Relaxed structures: CsAlO2

One point defect at a time was put into CsAlO2: O vacancy; Al vacancy. The perfect cell has 32 atoms. Its lattice was held, and the atoms relaxed.

A neutral O vacancy in CsAlO2 (Fd-3m), 32-atom cell, relaxed in PBE (VASP):
{"group": "R-3m", "cell": {"a": 11.607, "c": 14.215}, "sites": [["Al", "6c", 0, 0, 0.3826], ["Al", "18h", 0.0005, 0.5003, 0.3744], ["Cs", "6c", 0, 0, 0.1251], ["Cs", "18h", 0.0025, 0.5012, 0.875], ["O", "9d", 0, 0.5, 0.5], ["O", "18f", 0, 0.25, 0], ["O", "18h", 0.0833, 0.1667, 0.6629]]}
